Crystal record: Pt4GeSi (P4/mmm)

The starting structure is a calculated one from the Alexandria database (agm003743642).

Method
Our DFT code relaxed the cell in r2SCAN, with our DFT code's soft PAW datasets, plane waves to 500 eV, Gaussian smearing of 0.1 eV. A copy was also relaxed with the hybrid HSE06 (our DFT code).

Computing times, on virtual CPUs of a shared AMD EPYC server
Method | k-points | One run
r2SCAN (our DFT code) | 10×10×6 | 48 s on 1 CPU
r2SCAN (VASP) | 10×10×6 | not given
r2SCAN+SOC (our DFT code) | 10×10×6 | 89 s on 1 CPU
r2SCAN-L (VASP) | 10×10×6 | not given
HISS (our DFT code) | 8×8×5 | 48 s on 4 CPUs
HSE06 (our DFT code) | 8×8×5 | 54 s on 4 CPUs
One run is the wall time to compute the 6-atom cell from scratch, at fixed geometry with those k-points, plus any analysis of its bands, orbitals and charges, which differs between methods.

The plasma energy is the unscreened one, from the bands' slopes on the Fermi surface, which was sampled on a fine grid of its own, and not on the k-mesh. It is not the plasmon's energy, which is shifted by transitions between bands. Among metals that have been measured, Drude fits to optical data mostly come within 10% of such values for simple and noble metals. They are up to about 40% lower for transition metals and their compounds, and lower still for strongly correlated ones. The mean over directions is a root mean square, and can be far from the value in any one direction: here the values in the basal plane and along c differ by a factor of up to 1.5. Spin-orbit coupling can matter with Pt: in tests on metals with 5d elements, it lowered the plasma energy by 5% typically and 17% at most. The product ρλ of resistivity and mean free path follows from the Fermi surface alone, which was sampled on a fine grid of its own, and not on the k-mesh. It assumes one mean free path λ for all electrons, and gives neither ρ nor λ by itself. The smaller it is, the less resistivity a thin film's or wire's surfaces add. As a guide to real films it is rough: among metals that have been measured, fits to resistivity against thickness match it for some, and are larger for most, at times tenfold. The mean over directions is a harmonic one, and can be far from the value in any one direction: here the values in the basal plane and along c differ by a factor of up to 2.6. Spin-orbit coupling can matter with Pt: in tests on W and Pt, it raised ρλ by 10 to 25%. HSE06 tends to make a metal's bands too wide and its moments too large, so a GGA is often nearer to measurement.

Properties
Property | Method and value
Formation energy (eV/atom) | r2SCAN gives −0.600, HSE06 gives −0.711
Volume per atom (Å³) | r2SCAN gives 16.05, HSE06 gives 15.93
Drude plasma energy (mean over directions), in eV | r2SCAN gives 7.16
Resistivity times mean free path, ρλ (mean over directions), in 10⁻¹⁶ Ω m² | r2SCAN gives 11.49

It has no band gap in r2SCAN. It has none in HISS or HSE06 either.

Stability
At 0 K, PBEsol in our DFT code finds an imaginary vibration in a supercell of 108 atoms, which may only come from too few k-points, though the hybrid HISS in our DFT code finds no imaginary vibration at the zone centre.

Structure
The crystal is tetragonal (P4/mmm). Its primitive cell in extended XYZ format, in Å:
6
Lattice="3.9498 0 0 0 3.9498 0 0 0 6.1744" pbc="T T T"
Si 1.975 1.975 3.087
Ge 0 0 0
Pt 0 1.975 1.612
Pt 0 1.975 4.563
Pt 1.975 0 1.612
Pt 1.975 0 4.563